Relaxed structures: Mn3Ge

In Mn3Ge, every Mn atom was replaced by Fe or Co. Each began in the structure of Mn3Ge, and the atoms and the lattice relaxed within its symmetry.

Mn3Ge (I4/mmm), spin-polarized, not the ground state, relaxed in r2SCAN (our DFT code) (doubtful):
{"group": "I4/mmm", "cell": {"a": 3.677, "c": 7.338}, "sites": [["Ge", "2b", 0, 0, 0.5], ["Mn", "2a", 0, 0, 0], ["Mn", "4d", 0, 0.5, 0.25]]}

Mn3Ge (I4/mmm), spin-polarized, not the ground state, relaxed in LDA (VASP) (doubtful):
{"group": "I4/mmm", "cell": {"a": 3.52, "c": 7.138}, "sites": [["Ge", "2b", 0, 0, 0.5], ["Mn", "2a", 0, 0, 0], ["Mn", "4d", 0, 0.5, 0.25]]}

Mn3Ge (I4/mmm), spin-polarized, not the ground state, relaxed in N12 (VASP):
{"group": "I4/mmm", "cell": {"a": 3.677, "c": 6.797}, "sites": [["Ge", "2b", 0, 0, 0.5], ["Mn", "2a", 0, 0, 0], ["Mn", "4d", 0, 0.5, 0.25]]}

Mn3Ge (I4/mmm), spin-polarized, not the ground state, relaxed in r2SCAN+rVV10 (our DFT code) (doubtful):
{"group": "I4/mmm", "cell": {"a": 3.727, "c": 7.973}, "sites": [["Ge", "2b", 0, 0, 0.5], ["Mn", "2a", 0, 0, 0], ["Mn", "4d", 0, 0.5, 0.25]]}

Fe3Ge (Fm-3m), spin-polarized, relaxed in N12 (VASP):
{"group": "Fm-3m", "cell": {"a": 5.627}, "sites": [["Fe", "4a", 0, 0, 0], ["Fe", "8c", 0.25, 0.25, 0.25], ["Ge", "4b", 0, 0, 0.5]]}

Fe3Ge (Fm-3m), spin-polarized, relaxed in HSE06 (our DFT code):
{"group": "Fm-3m", "cell": {"a": 5.878}, "sites": [["Fe", "4a", 0, 0, 0], ["Fe", "8c", 0.25, 0.25, 0.25], ["Ge", "4b", 0, 0, 0.5]]}

Co3Ge (I4/mmm), spin-polarized, relaxed in r2SCAN (our DFT code) (doubtful):
{"group": "I4/mmm", "cell": {"a": 3.598, "c": 6.926}, "sites": [["Co", "2a", 0, 0, 0], ["Co", "4d", 0, 0.5, 0.25], ["Ge", "2b", 0, 0, 0.5]]}

Co3Ge (I4/mmm), spin-polarized, relaxed in PBEsol (our DFT code):
{"group": "I4/mmm", "cell": {"a": 3.587, "c": 6.731}, "sites": [["Co", "2a", 0, 0, 0], ["Co", "4d", 0, 0.5, 0.25], ["Ge", "2b", 0, 0, 0.5]]}

Co3Ge (I4/mmm), spin-polarized, relaxed in LDA (VASP) (doubtful):
{"group": "I4/mmm", "cell": {"a": 3.528, "c": 6.73}, "sites": [["Co", "2a", 0, 0, 0], ["Co", "4d", 0, 0.5, 0.25], ["Ge", "2b", 0, 0, 0.5]]}

Co3Ge (I4/mmm), spin-polarized, relaxed in N12 (VASP):
{"group": "I4/mmm", "cell": {"a": 3.606, "c": 6.648}, "sites": [["Co", "2a", 0, 0, 0], ["Co", "4d", 0, 0.5, 0.25], ["Ge", "2b", 0, 0, 0.5]]}

Co3Ge (I4/mmm), spin-polarized, relaxed in r2SCAN+rVV10 (our DFT code):
{"group": "I4/mmm", "cell": {"a": 3.596, "c": 6.861}, "sites": [["Co", "2a", 0, 0, 0], ["Co", "4d", 0, 0.5, 0.25], ["Ge", "2b", 0, 0, 0.5]]}

Co3Ge (I4/mmm), spin-polarized, relaxed in HSE06 (our DFT code) (doubtful):
{"group": "I4/mmm", "cell": {"a": 3.644, "c": 7.289}, "sites": [["Co", "2a", 0, 0, 0], ["Co", "4d", 0, 0.5, 0.25], ["Ge", "2b", 0, 0, 0.5]]}
